Relaxed structures: Co2Ge

Films of Co2Ge with (010) faces were cut to different thicknesses. Each has the bulk's composition, and bare surfaces. The in-plane lattice was held at the bulk's, and all atoms relaxed.

The (010) surface of Co2Ge (Pnma), 3.8 Å film, spin-polarized, relaxed in PBEsol (GPAW):
12
Lattice="7.1486 0 0 0 4.9602 0 0 0 14.8896" pbc="T T F"
Ge 7.148 1.24 6.119
Ge 3.575 3.72 6.119
Co 3.573 1.24 6.355
Co 0.002 3.72 6.355
Co 1.787 0 7.445
Co 5.361 0 7.445
Co 1.787 2.48 7.445
Co 5.361 2.48 7.445
Co 7.147 1.24 8.534
Co 3.576 3.72 8.534
Ge 3.573 1.24 8.77
Ge 0.001 3.72 8.77

The (010) surface of Co2Ge (Pnma), 5.7 Å film, spin-polarized, relaxed in PBEsol (GPAW):
18
Lattice="7.1486 0 0 0 4.9602 0 0 0 16.7791" pbc="T T F"
Ge 0.469 0.944 6.275
Ge 3.106 3.425 6.275
Co 2.911 0.886 6.544
Co 0.663 3.366 6.544
Co 5.384 0.096 6.577
Co 5.339 2.576 6.577
Co 1.581 0.002 8.39
Ge 4.247 1.519 8.39
Co 6.756 1.639 8.39
Co 1.993 2.483 8.39
Ge 6.476 3.999 8.39
Co 3.967 4.119 8.39
Co 5.384 0.096 10.202
Co 2.911 0.886 10.235
Co 5.339 2.576 10.202
Co 0.663 3.366 10.235
Ge 0.469 0.944 10.504
Ge 3.106 3.425 10.504

The (010) surface of Co2Ge (Pnma), 7.6 Å film, spin-polarized, relaxed in PBEsol (GPAW):
24
Lattice="7.1486 0 0 0 4.9602 0 0 0 18.6687" pbc="T T F"
Ge 0.484 0.903 6.303
Ge 3.09 3.383 6.303
Co 5.389 0.073 6.543
Co 5.334 2.553 6.543
Co 2.912 0.852 6.552
Co 0.663 3.333 6.552
Ge 4.303 1.48 8.369
Co 6.727 1.61 8.377
Co 1.987 2.344 8.396
Ge 6.42 3.96 8.369
Co 3.996 4.09 8.377
Co 1.588 4.824 8.396
Co 5.561 0.136 10.273
Co 3.153 0.87 10.291
Ge 0.729 1 10.3
Co 5.162 2.616 10.273
Co 0.421 3.351 10.291
Ge 2.845 3.481 10.3
Co 6.486 1.628 12.117
Co 1.815 2.407 12.126
Co 4.237 4.108 12.117
Co 1.759 4.888 12.126
Ge 4.059 1.577 12.366
Ge 6.664 4.057 12.366
